Relaxed structures: Ti2CSn

In Ti2CSn, a fraction x of the Sn atoms was replaced by Pb. Every composition used one cell of 8 atoms with 2 of these sites, and the atoms and the lattice relaxed.

Ti2CSn (C2/m), relaxed in r2SCAN (our DFT code):
{"group": "C2/m", "cell": {"a": 5.494, "b": 3.177, "c": 7.148, "beta": 104.81}, "sites": [["C", "2d", 0, 0.5, 0.5], ["Sn", "2a", 0, 0, 0], ["Ti", "4i", 0.2191, 0, 0.6582]]}

Ti2CSn (C2/m), relaxed in PBEsol (our DFT code):
{"group": "C2/m", "cell": {"a": 5.447, "b": 3.148, "c": 7.1, "beta": 104.77}, "sites": [["C", "2d", 0, 0.5, 0.5], ["Sn", "2a", 0, 0, 0], ["Ti", "4i", 0.2192, 0, 0.6587]]}

Ti2CSn (C2/m), relaxed in BEEF-vdW (VASP):
{"group": "C2/m", "cell": {"a": 5.52, "b": 3.189, "c": 7.19, "beta": 104.8}, "sites": [["C", "2d", 0, 0.5, 0.5], ["Sn", "2a", 0, 0, 0], ["Ti", "4i", 0.2189, 0, 0.6575]]}

Ti2CSn (C2/m), relaxed in LDA (VASP):
{"group": "C2/m", "cell": {"a": 5.416, "b": 3.13, "c": 7.045, "beta": 104.8}, "sites": [["C", "2d", 0, 0.5, 0.5], ["Sn", "2a", 0, 0, 0], ["Ti", "4i", 0.2195, 0, 0.6593]]}

Ti2CSn (C2/m), relaxed in HSE06 (our DFT code):
{"group": "C2/m", "cell": {"a": 5.465, "b": 3.157, "c": 7.125, "beta": 104.69}, "sites": [["C", "2d", 0, 0.5, 0.5], ["Sn", "2a", 0, 0, 0], ["Ti", "4i", 0.2185, 0, 0.6573]]}

Ti2CSn (C2/m), relaxed in HSE12s (our DFT code):
{"group": "C2/m", "cell": {"a": 5.457, "b": 3.15, "c": 7.117, "beta": 104.7}, "sites": [["C", "2d", 0, 0.5, 0.5], ["Sn", "2a", 0, 0, 0], ["Ti", "4i", 0.2185, 0, 0.6571]]}

Ti4C2SnPb (P2/m), relaxed in PBEsol (our DFT code):
{"group": "P2/m", "cell": {"a": 5.497, "b": 3.171, "c": 7.142, "beta": 104.86}, "sites": [["C", "1f", 0, 0.5, 0.5], ["C", "1g", 0.5, 0, 0.5], ["Pb", "1a", 0, 0, 0], ["Sn", "1e", 0.5, 0.5, 0], ["Ti", "2m", 0.2195, 0, 0.6563], ["Ti", "2n", 0.2826, 0.5, 0.345]]}

Ti4C2SnPb (P2/m), relaxed in BEEF-vdW (VASP):
{"group": "P2/m", "cell": {"a": 5.576, "b": 3.215, "c": 7.248, "beta": 104.86}, "sites": [["C", "1f", 0, 0.5, 0.5], ["C", "1g", 0.5, 0, 0.5], ["Pb", "1a", 0, 0, 0], ["Sn", "1e", 0.5, 0.5, 0], ["Ti", "2m", 0.2193, 0, 0.6546], ["Ti", "2n", 0.2835, 0.5, 0.3471]]}

Ti4C2SnPb (P2/m), relaxed in LDA (VASP):
{"group": "P2/m", "cell": {"a": 5.465, "b": 3.152, "c": 7.08, "beta": 104.88}, "sites": [["C", "1f", 0, 0.5, 0.5], ["C", "1g", 0.5, 0, 0.5], ["Pb", "1a", 0, 0, 0], ["Sn", "1e", 0.5, 0.5, 0], ["Ti", "2m", 0.2197, 0, 0.657], ["Ti", "2n", 0.2824, 0.5, 0.3444]]}

Ti4C2SnPb (P2/m), relaxed in HSE06 (our DFT code):
{"group": "P2/m", "cell": {"a": 5.492, "b": 3.19, "c": 7.161, "beta": 104.54}, "sites": [["C", "1f", 0, 0.5, 0.5], ["C", "1g", 0.5, 0, 0.5], ["Pb", "1a", 0, 0, 0], ["Sn", "1e", 0.5, 0.5, 0], ["Ti", "2m", 0.2178, 0, 0.655], ["Ti", "2n", 0.2844, 0.5, 0.3462]]}

Ti4C2SnPb (P2/m), relaxed in HSE12s (our DFT code):
{"group": "P2/m", "cell": {"a": 5.485, "b": 3.183, "c": 7.151, "beta": 104.52}, "sites": [["C", "1f", 0, 0.5, 0.5], ["C", "1g", 0.5, 0, 0.5], ["Pb", "1a", 0, 0, 0], ["Sn", "1e", 0.5, 0.5, 0], ["Ti", "2m", 0.2177, 0, 0.6548], ["Ti", "2n", 0.2845, 0.5, 0.3464]]}

Ti2CPb (C2/m), relaxed in r2SCAN (our DFT code):
{"group": "C2/m", "cell": {"a": 5.588, "b": 3.221, "c": 7.239, "beta": 104.86}, "sites": [["C", "2d", 0, 0.5, 0.5], ["Pb", "2a", 0, 0, 0], ["Ti", "4i", 0.217, 0, 0.6518]]}

Ti2CPb (C2/m), relaxed in PBEsol (our DFT code):
{"group": "C2/m", "cell": {"a": 5.537, "b": 3.193, "c": 7.19, "beta": 104.81}, "sites": [["C", "2d", 0, 0.5, 0.5], ["Pb", "2a", 0, 0, 0], ["Ti", "4i", 0.2172, 0, 0.6525]]}

Ti2CPb (C2/m), relaxed in BEEF-vdW (VASP):
{"group": "C2/m", "cell": {"a": 5.623, "b": 3.241, "c": 7.317, "beta": 104.78}, "sites": [["C", "2d", 0, 0.5, 0.5], ["Pb", "2a", 0, 0, 0], ["Ti", "4i", 0.2164, 0, 0.6498]]}

Ti2CPb (C2/m), relaxed in LDA (VASP):
{"group": "C2/m", "cell": {"a": 5.504, "b": 3.174, "c": 7.124, "beta": 104.85}, "sites": [["C", "2d", 0, 0.5, 0.5], ["Pb", "2a", 0, 0, 0], ["Ti", "4i", 0.2174, 0, 0.6532]]}
